Crystal record: Zr2Ti2Ge3Si5 (C2)

The starting structure is that of TiSi2 (Fddd), with 1/2 of the Ti replaced by Zr and 3/8 of the Si replaced by Ge in one ordered arrangement.

Method
Structure relaxed by r2SCAN in the program VASP. Relaxed separately: PBEsol (VASP) and the machine-learned potential PET-OMat-S.

Computing times, on virtual CPUs of a shared server
Method | k-points | One run
r2SCAN (VASP) | 5×5×6 | not given
r2SCAN (GPAW) | 5×5×6 | 3.1 min on 8 CPUs
PBEsol (VASP) | 5×5×6 | not given
SCAN (VASP) | 5×5×6 | not given
PET-OMat-S | n/a | under 1 s on 1 CPU
One run is the wall time to compute the 12-atom cell from scratch, at fixed geometry with those k-points, plus any analysis of its bands, orbitals and charges, which differs between methods.

The density of states is a broadened average over interpolated bands, and can be 20% or more from the value at the Fermi level itself.

Structure
The crystal is monoclinic (C2). Its primitive cell in fractional coordinates:
a, b, c = 6.182, 6.182, 5.021 Å; α, β, γ = 90.04°, 90.04°, 88.51°
Si 0.3381 0.6619 0.5
Si 0.6551 0.3449 0.5
Si 0.8452 0.6555 0.7525
Si 0.1621 0.8379 0
Si 0.3445 0.1548 0.2475
Ti 0.0005 0.5034 0.2508
Ti 0.4966 0.9995 0.7492
Ge 0.1619 0.3435 0.7423
Ge 0.8369 0.1631 0
Ge 0.6565 0.8381 0.2577
Zr 0.0029 0.9971 0.5
Zr 0.4998 0.5002 0

Properties
Formation energy (eV/atom): r2SCAN gives −0.458, PBEsol gives −0.593, PET-OMat-S gives −0.484
Volume per atom (Å³): r2SCAN gives 15.99, PBEsol gives 15.66, PET-OMat-S gives 16.22
Bulk modulus (GPa): PET-OMat-S gives 118
Density of states within 0.4 eV of E_F (states/eV per atom): r2SCAN gives 0.33, PBEsol gives 0.35

It has no band gap in r2SCAN, and the states at the Fermi level are mainly Ti d and Zr d.

Stability
At 0 K, PET-OMat-S finds no imaginary vibration in a supercell of 24 atoms.